Relaxed structures: TiO2

In TiO2, one Ti atom in 16 was replaced by Sc, Sb or Er. All runs used one cell of 48 atoms, in which the atoms and the lattice relaxed.

TiO2 (Pbcn), relaxed in PBEsol:
{"group": "Pbcn", "cell": {"a": 4.538, "b": 5.495, "c": 4.879}, "sites": [["O", "8d", 0.2284, 0.1182, 0.0812], ["Ti", "4c", 0, 0.1751, 0.75]]}

TiO2 (Pbcn), relaxed in HSE03:
{"group": "Pbcn", "cell": {"a": 4.533, "b": 5.49, "c": 4.88}, "sites": [["O", "8d", 0.2282, 0.1186, 0.0809], ["Ti", "4c", 0, 0.1751, 0.75]]}

Sc substituting for Ti in TiO2 (Pbcn), 1 in 16, relaxed in PBEsol:
{"group": "C2", "cell": {"a": 13.364, "b": 11.022, "c": 9.104, "beta": 132.7}, "sites": [["O", "4c", 0.0809, 0.0645, 0.1935], ["O", "4c", 0.0823, 0.3161, 0.7179], ["O", "4c", 0.0835, 0.3149, 0.2201], ["O", "4c", 0.0842, 0.8143, 0.2198], ["O", "4c", 0.0844, 0.5646, 0.1977], ["O", "4c", 0.0845, 0.0667, 0.6986], ["O", "4c", 0.088, 0.5626, 0.7041], ["O", "4c", 0.0909, 0.8223, 0.7372], ["O", "4c", 0.1635, 0.9336, 0.528], ["O", "4c", 0.1649, 0.4351, 0.0292], ["O", "4c", 0.1654, 0.4352, 0.5284], ["O", "4c", 0.1656, 0.1854, 0.0518], ["O", "4c", 0.1658, 0.1841, 0.5532], ["O", "4c", 0.1664, 0.6841, 0.0542], ["O", "4c", 0.1669, 0.9356, 0.0346], ["O", "4c", 0.1762, 0.6818, 0.557], ["Sc", "2b", 0, 0.7117, 0.5], ["Ti", "2a", 0, 0.2118, 0], ["Ti", "2a", 0, 0.7117, 0], ["Ti", "2b", 0, 0.2125, 0.5], ["Ti", "4c", 0.0013, 0.4619, 0.7503], ["Ti", "4c", 0.0051, 0.9607, 0.755], ["Ti", "4c", 0.2491, 0.0387, 0.2531], ["Ti", "4c", 0.2495, 0.2884, 0.4999], ["Ti", "4c", 0.2499, 0.2885, 0.9993], ["Ti", "4c", 0.25, 0.5371, 0.2511]]}

Sc substituting for Ti in TiO2 (Pbcn), 1 in 16, relaxed in r2SCAN:
{"group": "C2", "cell": {"a": 13.397, "b": 11.064, "c": 9.12, "beta": 132.66}, "sites": [["O", "4c", 0.0812, 0.0646, 0.1942], ["O", "4c", 0.0824, 0.3162, 0.7177], ["O", "4c", 0.0836, 0.315, 0.22], ["O", "4c", 0.0844, 0.8143, 0.2197], ["O", "4c", 0.0846, 0.5647, 0.1983], ["O", "4c", 0.0848, 0.0667, 0.6991], ["O", "4c", 0.088, 0.5627, 0.7043], ["O", "4c", 0.0913, 0.8226, 0.7377], ["O", "4c", 0.1633, 0.9334, 0.5282], ["O", "4c", 0.1647, 0.4351, 0.0292], ["O", "4c", 0.1653, 0.4352, 0.5285], ["O", "4c", 0.1655, 0.1839, 0.5527], ["O", "4c", 0.1655, 0.1854, 0.0514], ["O", "4c", 0.1662, 0.684, 0.0538], ["O", "4c", 0.1667, 0.9356, 0.0349], ["O", "4c", 0.1761, 0.6818, 0.5564], ["Sc", "2b", 0, 0.712, 0.5], ["Ti", "2a", 0, 0.2122, 0], ["Ti", "2a", 0, 0.7119, 0], ["Ti", "2b", 0, 0.2128, 0.5], ["Ti", "4c", 0.0014, 0.4622, 0.7503], ["Ti", "4c", 0.0051, 0.961, 0.755], ["Ti", "4c", 0.249, 0.0383, 0.2531], ["Ti", "4c", 0.2494, 0.2879, 0.4997], ["Ti", "4c", 0.2499, 0.2882, 0.9992], ["Ti", "4c", 0.2499, 0.5367, 0.2511]]}

Sb substituting for Ti in TiO2 (Pbcn), 1 in 16, relaxed in PBEsol:
{"group": "C2", "cell": {"a": 13.37, "b": 11.022, "c": 9.102, "beta": 132.76}, "sites": [["O", "4c", 0.0823, 0.0656, 0.1967], ["O", "4c", 0.083, 0.3162, 0.2197], ["O", "4c", 0.0835, 0.3161, 0.7188], ["O", "4c", 0.0839, 0.5662, 0.1977], ["O", "4c", 0.0847, 0.8153, 0.2204], ["O", "4c", 0.0848, 0.067, 0.6986], ["O", "4c", 0.0869, 0.5655, 0.7023], ["O", "4c", 0.0875, 0.8203, 0.7258], ["O", "4c", 0.1644, 0.9342, 0.5301], ["O", "4c", 0.1646, 0.4349, 0.0289], ["O", "4c", 0.1652, 0.1838, 0.0512], ["O", "4c", 0.1652, 0.933, 0.0297], ["O", "4c", 0.1656, 0.1842, 0.5519], ["O", "4c", 0.1658, 0.6846, 0.052], ["O", "4c", 0.1665, 0.435, 0.5304], ["O", "4c", 0.1715, 0.6836, 0.5543], ["Sb", "2b", 0, 0.7051, 0.5], ["Ti", "2a", 0, 0.2132, 0], ["Ti", "2a", 0, 0.7122, 0], ["Ti", "2b", 0, 0.2121, 0.5], ["Ti", "4c", 0.0008, 0.9618, 0.7472], ["Ti", "4c", 0.0017, 0.4597, 0.2484], ["Ti", "4c", 0.2416, 0.0358, 0.2427], ["Ti", "4c", 0.2476, 0.2876, 0.9954], ["Ti", "4c", 0.2489, 0.2908, 0.5043], ["Ti", "4c", 0.2496, 0.5376, 0.2492]]}

Sb substituting for Ti in TiO2 (Pbcn), 1 in 16, relaxed in r2SCAN:
{"group": "C2", "cell": {"a": 13.402, "b": 11.054, "c": 9.111, "beta": 132.74}, "sites": [["O", "4c", 0.083, 0.0656, 0.1978], ["O", "4c", 0.0831, 0.3164, 0.2194], ["O", "4c", 0.0838, 0.316, 0.7191], ["O", "4c", 0.0839, 0.5662, 0.1981], ["O", "4c", 0.0847, 0.0667, 0.6988], ["O", "4c", 0.0848, 0.8154, 0.2205], ["O", "4c", 0.0857, 0.5666, 0.7006], ["O", "4c", 0.0863, 0.8189, 0.7228], ["O", "4c", 0.1647, 0.4349, 0.029], ["O", "4c", 0.1648, 0.9344, 0.5306], ["O", "4c", 0.165, 0.9331, 0.0293], ["O", "4c", 0.1652, 0.1837, 0.0509], ["O", "4c", 0.1655, 0.1843, 0.5514], ["O", "4c", 0.1656, 0.6848, 0.0513], ["O", "4c", 0.1666, 0.4347, 0.5308], ["O", "4c", 0.1693, 0.6842, 0.553], ["Sb", "2b", 0, 0.7044, 0.5], ["Ti", "2a", 0, 0.2131, 0], ["Ti", "2a", 0, 0.7123, 0], ["Ti", "2b", 0, 0.2122, 0.5], ["Ti", "4c", 0.0004, 0.9617, 0.7466], ["Ti", "4c", 0.0018, 0.4598, 0.2483], ["Ti", "4c", 0.2418, 0.0357, 0.2426], ["Ti", "4c", 0.2478, 0.2876, 0.996], ["Ti", "4c", 0.2489, 0.2906, 0.504], ["Ti", "4c", 0.2497, 0.5378, 0.2493]]}

Sb substituting for Ti in TiO2 (Pbcn), 1 in 16, relaxed in HSE06:
{"group": "C2", "cell": {"a": 13.358, "b": 11.004, "c": 9.085, "beta": 132.73}, "sites": [["O", "4c", 0.0828, 0.0652, 0.1969], ["O", "4c", 0.0828, 0.3163, 0.2196], ["O", "4c", 0.0839, 0.3158, 0.7193], ["O", "4c", 0.0839, 0.5661, 0.1978], ["O", "4c", 0.0847, 0.0665, 0.6984], ["O", "4c", 0.0849, 0.815, 0.2211], ["O", "4c", 0.0858, 0.5661, 0.7005], ["O", "4c", 0.0866, 0.8192, 0.7242], ["O", "4c", 0.1647, 0.9345, 0.5303], ["O", "4c", 0.1647, 0.4351, 0.0286], ["O", "4c", 0.1649, 0.9334, 0.0296], ["O", "4c", 0.1651, 0.184, 0.0513], ["O", "4c", 0.1655, 0.1844, 0.5519], ["O", "4c", 0.1656, 0.6849, 0.0516], ["O", "4c", 0.1664, 0.4348, 0.5301], ["O", "4c", 0.1699, 0.6843, 0.5537], ["Sb", "2b", 0, 0.7046, 0.5], ["Ti", "2a", 0, 0.2129, 0], ["Ti", "2a", 0, 0.7119, 0], ["Ti", "2b", 0, 0.212, 0.5], ["Ti", "4c", 0.0007, 0.9614, 0.7473], ["Ti", "4c", 0.0018, 0.4596, 0.2481], ["Ti", "4c", 0.2421, 0.0361, 0.243], ["Ti", "4c", 0.2478, 0.2879, 0.9956], ["Ti", "4c", 0.249, 0.2908, 0.5043], ["Ti", "4c", 0.2499, 0.0378, 0.7504]]}

Er substituting for Ti in TiO2 (Pbcn), 1 in 16, spin-polarized, relaxed in PBEsol:
{"group": "C2", "cell": {"a": 13.383, "b": 11.035, "c": 9.162, "beta": 132.83}, "sites": [["Er", "2b", 0, 0.7148, 0.5], ["O", "4c", 0.0804, 0.066, 0.1934], ["O", "4c", 0.0818, 0.3168, 0.7159], ["O", "4c", 0.0838, 0.3162, 0.2208], ["O", "4c", 0.0851, 0.8147, 0.2197], ["O", "4c", 0.0854, 0.5647, 0.1985], ["O", "4c", 0.0854, 0.0678, 0.7004], ["O", "4c", 0.0901, 0.5619, 0.7074], ["O", "4c", 0.0955, 0.8262, 0.7474], ["O", "4c", 0.1596, 0.9312, 0.5272], ["O", "4c", 0.1632, 0.435, 0.0273], ["O", "4c", 0.1651, 0.1829, 0.5527], ["O", "4c", 0.1654, 0.1854, 0.0519], ["O", "4c", 0.1661, 0.435, 0.5286], ["O", "4c", 0.1661, 0.6832, 0.0539], ["O", "4c", 0.1662, 0.9349, 0.0361], ["O", "4c", 0.1794, 0.6797, 0.5553], ["Ti", "2a", 0, 0.2148, 0], ["Ti", "2a", 0, 0.7129, 0], ["Ti", "2b", 0, 0.212, 0.5], ["Ti", "4c", 0, 0.4621, 0.7522], ["Ti", "4c", 0.005, 0.9628, 0.7551], ["Ti", "4c", 0.245, 0.0365, 0.2495], ["Ti", "4c", 0.2456, 0.2859, 0.9906], ["Ti", "4c", 0.2478, 0.2891, 0.5035], ["Ti", "4c", 0.2499, 0.0347, 0.7497]]}

Er substituting for Ti in TiO2 (Pbcn), 1 in 16, spin-polarized, relaxed in r2SCAN:
{"group": "C2", "cell": {"a": 13.41, "b": 11.079, "c": 9.172, "beta": 132.79}, "sites": [["Er", "2b", 0, 0.7138, 0.5], ["O", "4c", 0.0812, 0.066, 0.1947], ["O", "4c", 0.0823, 0.3165, 0.7164], ["O", "4c", 0.0839, 0.3162, 0.2205], ["O", "4c", 0.0854, 0.8146, 0.2198], ["O", "4c", 0.0855, 0.5647, 0.199], ["O", "4c", 0.0855, 0.0677, 0.7006], ["O", "4c", 0.0896, 0.562, 0.7068], ["O", "4c", 0.095, 0.8259, 0.7458], ["O", "4c", 0.1599, 0.9317, 0.5274], ["O", "4c", 0.1632, 0.435, 0.0276], ["O", "4c", 0.1649, 0.1832, 0.5521], ["O", "4c", 0.1654, 0.1853, 0.0516], ["O", "4c", 0.166, 0.6832, 0.0534], ["O", "4c", 0.166, 0.9349, 0.0359], ["O", "4c", 0.1661, 0.4348, 0.5288], ["O", "4c", 0.1778, 0.6805, 0.5544], ["Ti", "2a", 0, 0.2148, 0], ["Ti", "2a", 0, 0.7132, 0], ["Ti", "2b", 0, 0.2127, 0.5], ["Ti", "4c", 0.0004, 0.4621, 0.7526], ["Ti", "4c", 0.0048, 0.9629, 0.7541], ["Ti", "4c", 0.2446, 0.036, 0.2485], ["Ti", "4c", 0.2464, 0.2858, 0.9917], ["Ti", "4c", 0.2475, 0.2892, 0.5036], ["Ti", "4c", 0.2499, 0.5346, 0.2501]]}
